Relaxed structures: Ti3VO8

In Ti3VO8, one O atom in 16 (site 3 of 8) was replaced by N or Cl. All runs used one cell of 24 atoms, in which the atoms and the lattice relaxed.

Ti3VO8 (Pm), spin-polarized, relaxed in PBE (VASP):
{"group": "Pm", "cell": {"a": 5.944, "b": 3.746, "c": 9.031, "beta": 90.84}, "sites": [["O", "1a", 0.2559, 0, 0.7588], ["O", "1a", 0.4495, 0, 0.0825], ["O", "1a", 0.753, 0, 0.7378], ["O", "1a", 0.9598, 0, 0.4159], ["O", "1b", 0.037, 0.5, 0.5766], ["O", "1b", 0.242, 0.5, 0.2675], ["O", "1b", 0.5511, 0.5, 0.9214], ["O", "1b", 0.7456, 0.5, 0.2415], ["Ti", "1a", 0.0053, 0, 0.6328], ["Ti", "1a", 0.5105, 0, 0.8648], ["Ti", "1b", 0.4934, 0.5, 0.137], ["V", "1b", 0.9969, 0.5, 0.3632]]}

N substituting for O (site 3 of 8) in Ti3VO8 (Pm), 1 in 16, spin-polarized, relaxed in PBE (VASP):
24
Lattice="-5.8655 3.703 0.0177 5.8655 3.703 -0.0177 0.028 -3.703 -9.1796" pbc="T T T"
O 2.614 0.011 -8.453
O -3.252 -0.011 -8.435
Ti 2.9 1.851 -7.971
Ti -2.989 1.851 -7.889
O -1.489 -1.851 -7.003
O -1.541 1.851 -6.887
O 1.367 1.851 -6.766
N 1.298 -1.851 -6.748
V -0.059 -1.851 -5.831
V -0.026 1.851 -5.816
O -0.318 -0.011 -5.339
O -0.318 3.714 -5.339
O 0.343 1.851 -3.922
O 0.39 5.554 -3.893
Ti 0.094 -0.014 -3.379
Ti 0.094 3.717 -3.379
O -1.401 -0.015 -2.423
O -1.401 3.718 -2.423
O -4.329 3.729 -2.172
O 1.536 3.677 -2.19
Ti -2.832 3.716 -1.225
Ti 3.033 3.69 -1.242
O -2.554 1.851 -0.711
O 3.31 1.851 -0.7

Cl substituting for O (site 3 of 8) in Ti3VO8 (Pm), 1 in 16, spin-polarized, relaxed in PBE (VASP):
24
Lattice="-6.0014 3.7744 0.1698 6.0014 3.7744 -0.1698 0.2557 -3.7744 -8.9284" pbc="T T T"
O 3.098 -0.003 -8.243
O -2.903 0.003 -8.074
Cl 0.8 -1.887 -7.757
Ti -2.782 1.887 -7.714
Ti 2.988 1.887 -7.728
O 1.343 1.887 -6.922
O -1.593 1.887 -6.361
O 4.189 1.887 -6.385
V 0.085 1.887 -5.673
V -0.158 -1.887 -5.55
O 0.257 -0.062 -5.219
O 0.257 3.837 -5.219
O 0.199 1.887 -3.77
O 0.025 5.662 -3.578
Ti 0.25 0.002 -3.231
Ti 0.25 3.772 -3.231
O 1.858 3.731 -2.36
O -4.144 3.818 -2.19
O -1.171 0.126 -2.089
O -1.171 3.648 -2.089
Ti 3.302 3.813 -1.283
Ti -2.7 3.736 -1.113
O -2.756 1.887 -0.604
O -2.458 5.662 -0.586
